Relaxed structures: Ni2AgCuAl6

In Ni2AgCuAl6, every Ni atom was replaced by Co, Ir or Pt. Each began in the structure of Ni2AgCuAl6, and the atoms and the lattice relaxed within its symmetry.

Co2AgCuAl6 (P3m1), relaxed in r2SCAN (VASP):
{"group": "P3m1", "cell": {"a": 4.075, "c": 10.162}, "sites": [["Ag", "1c", "2/3", "1/3", 0.9189], ["Al", "1a", 0, 0, 0.0289], ["Al", "1a", 0, 0, 0.4961], ["Al", "1b", "1/3", "2/3", 0.3361], ["Al", "1b", "1/3", "2/3", 0.7999], ["Al", "1c", "2/3", "1/3", 0.1926], ["Al", "1c", "2/3", "1/3", 0.6546], ["Co", "1b", "1/3", "2/3", 0.5698], ["Co", "1c", "2/3", "1/3", 0.4224], ["Cu", "1b", "1/3", "2/3", 0.0808]]}

Co2AgCuAl6 (P3m1), relaxed in PBEsol (GPAW):
{"group": "P3m1", "cell": {"a": 4.078, "c": 10.163}, "sites": [["Ag", "1c", "2/3", "1/3", 0.9195], ["Al", "1a", 0, 0, 0.0271], ["Al", "1a", 0, 0, 0.4962], ["Al", "1b", "1/3", "2/3", 0.3351], ["Al", "1b", "1/3", "2/3", 0.8008], ["Al", "1c", "2/3", "1/3", 0.1924], ["Al", "1c", "2/3", "1/3", 0.656], ["Co", "1b", "1/3", "2/3", 0.5694], ["Co", "1c", "2/3", "1/3", 0.423], ["Cu", "1b", "1/3", "2/3", 0.0804]]}

Ir2AgCuAl6 (P3m1), relaxed in PBEsol (GPAW):
{"group": "P3m1", "cell": {"a": 4.175, "c": 10.425}, "sites": [["Ag", "1c", "2/3", "1/3", 0.9224], ["Al", "1a", 0, 0, 0.0233], ["Al", "1a", 0, 0, 0.4967], ["Al", "1b", "1/3", "2/3", 0.3263], ["Al", "1b", "1/3", "2/3", 0.8136], ["Al", "1c", "2/3", "1/3", 0.1818], ["Al", "1c", "2/3", "1/3", 0.6658], ["Cu", "1b", "1/3", "2/3", 0.076], ["Ir", "1b", "1/3", "2/3", 0.5793], ["Ir", "1c", "2/3", "1/3", 0.4147]]}

Pt2AgCuAl6 (P3m1), relaxed in PBEsol (GPAW):
{"group": "P3m1", "cell": {"a": 4.23, "c": 10.302}, "sites": [["Ag", "1c", "2/3", "1/3", 0.9209], ["Al", "1a", 0, 0, 0.0211], ["Al", "1a", 0, 0, 0.4973], ["Al", "1b", "1/3", "2/3", 0.3204], ["Al", "1b", "1/3", "2/3", 0.8201], ["Al", "1c", "2/3", "1/3", 0.1771], ["Al", "1c", "2/3", "1/3", 0.6705], ["Cu", "1b", "1/3", "2/3", 0.0781], ["Pt", "1b", "1/3", "2/3", 0.5798], ["Pt", "1c", "2/3", "1/3", 0.4147]]}

Ir2AgCuAl6 (P3m1), held on the lattice of Ni2AgCuAl6, relaxed in r2SCAN (VASP):
{"group": "P3m1", "cell": {"a": 4.123, "c": 9.989}, "sites": [["Ag", "1c", "2/3", "1/3", 0.9228], ["Al", "1a", 0, 0, 0.0226], ["Al", "1a", 0, 0, 0.4968], ["Al", "1b", "1/3", "2/3", 0.3226], ["Al", "1b", "1/3", "2/3", 0.8173], ["Al", "1c", "2/3", "1/3", 0.1797], ["Al", "1c", "2/3", "1/3", 0.6687], ["Cu", "1b", "1/3", "2/3", 0.0747], ["Ir", "1b", "1/3", "2/3", 0.5803], ["Ir", "1c", "2/3", "1/3", 0.4144]]}

Ir2AgCuAl6 (P3m1), held on the lattice of Ni2AgCuAl6, relaxed in PBEsol (GPAW):
{"group": "P3m1", "cell": {"a": 4.124, "c": 9.989}, "sites": [["Ag", "1c", "2/3", "1/3", 0.9234], ["Al", "1a", 0, 0, 0.0221], ["Al", "1a", 0, 0, 0.4969], ["Al", "1b", "1/3", "2/3", 0.3219], ["Al", "1b", "1/3", "2/3", 0.8172], ["Al", "1c", "2/3", "1/3", 0.18], ["Al", "1c", "2/3", "1/3", 0.6696], ["Cu", "1b", "1/3", "2/3", 0.0742], ["Ir", "1b", "1/3", "2/3", 0.5791], ["Ir", "1c", "2/3", "1/3", 0.4156]]}
